Computed properties of PtPdAgIn (Pmmm)

The starting structure is a calculated one from the Alexandria database (agm005188316).

How was it computed?
The geometry is from r2SCAN (our DFT code, 500 eV cutoff) under symmetry constraints. Values from the hybrid HSE06 (our DFT code) follow a separate relaxation.

Computing times, on virtual CPUs of a shared AMD EPYC server
Method | k-points | One run
r2SCAN (our DFT code) | 10×10×9 | 57 s on 1 CPU
SCAN (VASP) | 10×10×9 | not given
HSE06 (our DFT code) | 8×8×7 | 42 s on 4 CPUs
HSEsol (our DFT code) | 8×8×7 | 39 s on 4 CPUs
One run is the wall time to compute the 4-atom cell from scratch, at fixed geometry with those k-points, plus any analysis of its bands, orbitals and charges, which differs between methods.

The plasma energy is the unscreened one, from the bands' slopes on the Fermi surface, which was sampled on a fine grid of its own, and not on the k-mesh. It is not the plasmon's energy, which is shifted by transitions between bands. Among metals that have been measured, Drude fits to optical data mostly come within 10% of such values for simple and noble metals. They are up to about 40% lower for transition metals and their compounds, and lower still for strongly correlated ones. The mean over directions is a root mean square. Spin-orbit coupling can matter with Pt: in tests on metals with 5d elements, it lowered the plasma energy by 5% typically and 17% at most. The resistivity is only the part that phonons cause in a perfect, ordered crystal, by the Boltzmann equation with harmonic phonons and no thermal expansion. In tests, half of 74 compounds measured 1.1 to 2 times r2SCAN's value, or 1.2 to 2.1 times PBEsol's, in part from their defects. A quarter measured more, carbides often several times as much, and a few about a third less than was computed. Spin-orbit coupling is left out, and can matter with Pt: in tests with Ta, W, Re, Ir and Pt, leaving it out put the resistivity 4 to 36% low. The mean over directions is the inverse of the mean conductivity, and is near a polycrystal's value. HSE06 tends to make a metal's bands too wide and its moments too large, so a GGA is often nearer to measurement.

Where are the atoms?
The crystal is orthorhombic (Pmmm). Its primitive cell in extended XYZ format, in Å:
4
Lattice="3.8259 0 0 0 4.1401 0 0 0 4.1974" pbc="T T T"
Pd 0 0 0
Ag 1.913 2.07 0
In 1.913 0 2.099
Pt 0 2.07 2.099

What does the calculation predict?
Property | r2SCAN | HSE06
Formation energy (eV/atom) | −0.401 | −0.489
Volume per atom (Å³) | 16.62 | 16.68
Resistivity from phonons at 300 K (mean over directions), in μΩ cm | 8.93 | n/a
Drude plasma energy (mean over directions), in eV | 4.64 | n/a

It has no band gap in r2SCAN. It has none in HSE06 or HSEsol either. VdW-DF2 in the program VASP disagrees on the volume per atom, giving 19.06 Å³.

What is known of its stability?
At 0 K, r2SCAN finds no imaginary vibration in a supercell of 144 atoms.